Relaxed structures: Ti2Si2MoC5

One point defect at a time was put into Ti2Si2MoC5: C vacancy (next to 1 Mo and 3 Si); Ti-on-Si antisite (site 2 of 2). The perfect cell has 40 atoms. Its lattice was held, and the atoms relaxed.

Ti2Si2MoC5 (R3m), relaxed in r2SCAN:
{"group": "R3m", "cell": {"a": 3.18, "c": 40.875}, "sites": [["C", "3a", 0, 0, 0.0027], ["C", "3a", 0, 0, 0.1944], ["C", "3a", 0, 0, 0.406], ["C", "3a", 0, 0, 0.5987], ["C", "3a", 0, 0, 0.8004], ["Mo", "3a", 0, 0, 0.2458], ["Si", "3a", 0, 0, 0.4518], ["Si", "3a", 0, 0, 0.8467], ["Ti", "3a", 0, 0, 0.0528], ["Ti", "3a", 0, 0, 0.6507]]}

Ti2Si2MoC5 (R3m), relaxed in PBEsol:
{"group": "R3m", "cell": {"a": 3.164, "c": 40.756}, "sites": [["C", "3a", 0, 0, 0.1996], ["C", "3a", 0, 0, 0.4012], ["C", "3a", 0, 0, 0.5941], ["C", "3a", 0, 0, 0.8052], ["C", "3a", 0, 0, 0.9974], ["Mo", "3a", 0, 0, 0.7541], ["Si", "3a", 0, 0, 0.1532], ["Si", "3a", 0, 0, 0.5482], ["Ti", "3a", 0, 0, 0.3494], ["Ti", "3a", 0, 0, 0.9476]]}

A neutral C vacancy (next to 1 Mo and 3 Si) in Ti2Si2MoC5 (R3m), 40-atom cell, relaxed in r2SCAN:
{"group": "R3m", "cell": {"a": 6.36, "c": 40.875}, "sites": [["C", "3a", 0, 0, 0.1996], ["C", "3a", 0, 0, 0.4033], ["C", "3a", 0, 0, 0.5921], ["C", "3a", 0, 0, 0.998], ["C", "9b", 0.0004, 0.5002, 0.9976], ["C", "9b", 0.0009, 0.5005, 0.5935], ["C", "9b", 0.0047, 0.5024, 0.8055], ["C", "9b", 0.007, 0.5035, 0.4031], ["C", "9b", 0.1695, 0.339, 0.5309], ["Mo", "3a", 0, 0, 0.7645], ["Mo", "9b", 0.0023, 0.5012, 0.7544], ["Si", "3a", 0, 0, 0.1536], ["Si", "3a", 0, 0, 0.5458], ["Si", "9b", 0.001, 0.5005, 0.5473], ["Si", "9b", 0.1667, 0.3334, 0.4835], ["Ti", "3a", 0, 0, 0.3502], ["Ti", "3a", 0, 0, 0.9475], ["Ti", "9b", 0.1669, 0.3339, 0.6841], ["Ti", "9b", 0.1673, 0.3346, 0.2802]]}

A neutral C vacancy (next to 1 Mo and 3 Si) in Ti2Si2MoC5 (R3m), 40-atom cell, relaxed in PBEsol:
{"group": "R3m", "cell": {"a": 6.328, "c": 40.756}, "sites": [["C", "3a", 0, 0, 0.0019], ["C", "3a", 0, 0, 0.4078], ["C", "3a", 0, 0, 0.5968], ["C", "3a", 0, 0, 0.8005], ["C", "9b", 0.0056, 0.5028, 0.8025], ["C", "9b", 0.1669, 0.3337, 0.3356], ["C", "9b", 0.1671, 0.3343, 0.7397], ["C", "9b", 0.1689, 0.3378, 0.5283], ["C", "9b", 0.1724, 0.3448, 0.9304], ["Mo", "3a", 0, 0, 0.2358], ["Mo", "9b", 0.1684, 0.3368, 0.5793], ["Si", "3a", 0, 0, 0.4543], ["Si", "3a", 0, 0, 0.8466], ["Si", "9b", 0.0011, 0.5005, 0.8498], ["Si", "9b", 0.1671, 0.3341, 0.7859], ["Ti", "3a", 0, 0, 0.0521], ["Ti", "3a", 0, 0, 0.6496], ["Ti", "9b", 0.0005, 0.5003, 0.6492], ["Ti", "9b", 0.0015, 0.5008, 0.0527]]}

A neutral Ti-on-Si antisite (site 2 of 2) in Ti2Si2MoC5 (R3m), 40-atom cell, relaxed in r2SCAN:
{"group": "R3m", "cell": {"a": 6.36, "c": 40.875}, "sites": [["C", "3a", 0, 0, 0.2013], ["C", "3a", 0, 0, 0.3981], ["C", "3a", 0, 0, 0.5939], ["C", "3a", 0, 0, 0.8055], ["C", "3a", 0, 0, 0.9984], ["C", "9b", 0.002, 0.501, 0.5943], ["C", "9b", 0.1668, 0.3336, 0.5331], ["C", "9b", 0.1674, 0.3348, 0.7356], ["C", "9b", 0.169, 0.338, 0.3304], ["C", "9b", 0.1771, 0.3542, 0.1377], ["Mo", "3a", 0, 0, 0.7538], ["Mo", "9b", 0.1702, 0.3404, 0.0875], ["Si", "3a", 0, 0, 0.5483], ["Si", "9b", 0, 0.5, 0.5485], ["Si", "9b", 0.1668, 0.3337, 0.4869], ["Ti", "3a", 0, 0, 0.1513], ["Ti", "3a", 0, 0, 0.3479], ["Ti", "3a", 0, 0, 0.948], ["Ti", "9b", 0.0024, 0.5012, 0.3499], ["Ti", "9b", 0.1668, 0.3336, 0.2806]]}

A neutral Ti-on-Si antisite (site 2 of 2) in Ti2Si2MoC5 (R3m), 40-atom cell, relaxed in PBEsol:
{"group": "R3m", "cell": {"a": 6.328, "c": 40.756}, "sites": [["C", "3a", 0, 0, 0.0013], ["C", "3a", 0, 0, 0.1949], ["C", "3a", 0, 0, 0.406], ["C", "3a", 0, 0, 0.6025], ["C", "3a", 0, 0, 0.799], ["C", "9b", 0.0004, 0.5002, 0.8003], ["C", "9b", 0.0025, 0.5012, 0.5977], ["C", "9b", 0.0057, 0.5028, 0.0029], ["C", "9b", 0.0207, 0.5103, 0.1959], ["C", "9b", 0.1677, 0.3355, 0.7389], ["Mo", "3a", 0, 0, 0.2463], ["Mo", "9b", 0.0089, 0.5045, 0.2458], ["Si", "3a", 0, 0, 0.4518], ["Si", "9b", 0, 0.5, 0.4515], ["Si", "9b", 0.0013, 0.5006, 0.8465], ["Ti", "3a", 0, 0, 0.0515], ["Ti", "3a", 0, 0, 0.6525], ["Ti", "3a", 0, 0, 0.8489], ["Ti", "9b", 0.0002, 0.5001, 0.0524], ["Ti", "9b", 0.1679, 0.3357, 0.9832]]}
